Cr5Pd15C (P4/mmm)

The starting structure is that of Mn5Pd15B (P4/mmm), with Mn replaced by Cr, and B replaced by C.

Method
VASP relaxed the atoms and the lattice in PBE, with PBE PAW potentials (C, Cr_pv, Pd), a 520 eV cutoff, Gaussian smearing of 0.1 eV and 7×7×2 k-points along the computed cell's own vectors. The spins are collinear and spin–orbit coupling is left out, so no moment has an orbital part. An atom's moment is the part within a sphere round it, so the atoms' moments needn't add up to the cell's. In a test, such moments on V to Ni lay typically 0.2 to 0.4 μB from measured ordered moments. In a test, a search of spin orders like the one below ended with antiparallel spins for three in four known antiferromagnets, and with parallel ones for seven in eight ferromagnets.

Computing times, on virtual CPUs of a shared server
Method | k-points | Work | Runs | Total CPU time
PBE (VASP) | 7×7×2 | 1 cell of 21 atoms, relaxed | 4 | 4.7 h
A total includes any relaxation, mostly from another method's geometry, and further runs for band edges, spin states, other properties or references, whose cells and meshes can differ.

The PBE formation energy is against the pure elements, each relaxed by the same method, and has no fitted corrections. In a test on known compounds, such values lay typically 0.05 eV per atom from measured enthalpies, and over 0.18 in one case of ten. It doesn't show whether the crystal is stable against other compounds.

Structure
The crystal is tetragonal, P4/mmm (No. 123), with a = 3.999 Å, c = 19.427 Å. These and the sites are of the conventional cell, and the computed one has 21 atoms.

Element | Site | Position | Spin moment in PBE (μB)
C | 1c | 1/2, 1/2, 0 | 0.01
Cr | 2g | 0, 0, 0.1136 | 3.41
Cr | 2g | 0, 0, 0.3052 | 3.05
Cr | 1b | 0, 0, 1/2 | 3.05
Pd | 2f | 0, 1/2, 0 | 0.07
Pd | 4i | 0, 1/2, 0.2070 | −0.03
Pd | 4i | 0, 1/2, 0.4025 | −0.08
Pd | 2h | 1/2, 1/2, 0.1063 | 0.04
Pd | 2h | 1/2, 1/2, 0.3047 | −0.10
Pd | 1d | 1/2, 1/2, 1/2 | −0.14

Results
Property | Method and value
Net spin moment of the 21-atom cell | PBE gives 16.55 μB
Formation energy | PBE gives 0.010 eV/atom
Volume | PBE gives 14.80 Å³ per atom

In PBE the state given has parallel spins, and no gap or one of under 0.1 eV. Its spins started with sizes of 3 μB on Cr. The crystal was first relaxed from a start with parallel spins, and two other patterns of signs were then tried at that geometry. The first state is the one given. The nearest other had antiparallel spins that don't cancel, with a net moment of 3.02 μB for this cell, and lay 11 meV per atom of Cr above it. An order that wasn't tried may lie lower. The relaxation kept the symmetry of the atoms and their starting spins. Any distortions of under 0.02 Å were then averaged out.